Cubic Cu6SnWS8 from first principles

The starting structure is a calculated one from the Materials Cloud three-dimensional crystals database, as copied in the data set Massive Atomic Diversity.

The geometry is from r2SCAN (VASP, 500 eV cutoff) under symmetry constraints. Single-point runs followed with the hybrid HSE06 (VASP). Values from PBEsol (VASP) follow a separate relaxation.

Computing times, on virtual CPUs of a shared Intel Xeon server
Method | k-points | One run
r2SCAN (VASP) | 5×5×5 | not given
r2SCAN (GPAW) | 5×5×5 | 19 min on 8 CPUs
PBEsol (VASP) | 5×5×5 | not given
r2SCAN50 (VASP) | 2×2×2 | not given
HSE06 (VASP) | 3×3×3 | not given
One run is the wall time to compute the 16-atom cell from scratch, at fixed geometry with those k-points, plus any analysis of its bands, orbitals and charges, which differs between methods. Semilocal runs correct the energies, forces and stresses of r2SCAN50 (VASP) for a coarse k-mesh, and a single run's time leaves them out.

Spin-orbit coupling is left out of the properties listed below, though the crystal holds W. The formation energy's elemental references include the S8 molecule.

Band gap (eV): r2SCAN gives 0.81, HSE06 gives 1.66, PBEsol gives 0.45
Formation energy (eV/atom): r2SCAN gives −0.504, PBEsol gives −0.423
Volume per atom (Å³): r2SCAN gives 19.72, PBEsol gives 19.26
Harmonic-mean electron mass (m_e): r2SCAN gives 0.213, PBEsol gives 0.142

In r2SCAN the gap is direct; the valence edge is mainly Cu d and S p. r2SCAN50 typically makes a semiconductor's gap 2.2 eV too wide. The hybrid r2SCAN50 in the program VASP disagrees on the band gap, giving 4.38 eV.

The measured lattice constant a is 10.8178 Å (Liu et al., 2014), while r2SCAN gives 10.807 Å. The measured volume per atom is 19.78 Å³ (Liu et al., 2014), while r2SCAN gives 19.72 Å³.

At 0 K, the machine-learned potential MACE-MPA-0 finds no imaginary vibration at the zone centre.

{"space_group": "F-43m (No. 216)", "abc_angstrom": [10.807, 10.807, 10.807], "angles": [90, 90, 90], "sites": [["S", "16e", 0.1198, 0.1198, 0.6198], ["S", "16e", 0.1205, 0.1205, 0.1205], ["Cu", "24f", 0, 0, 0.2517], ["Sn", "4d", 0.25, 0.25, 0.75], ["W", "4a", 0, 0, 0]]}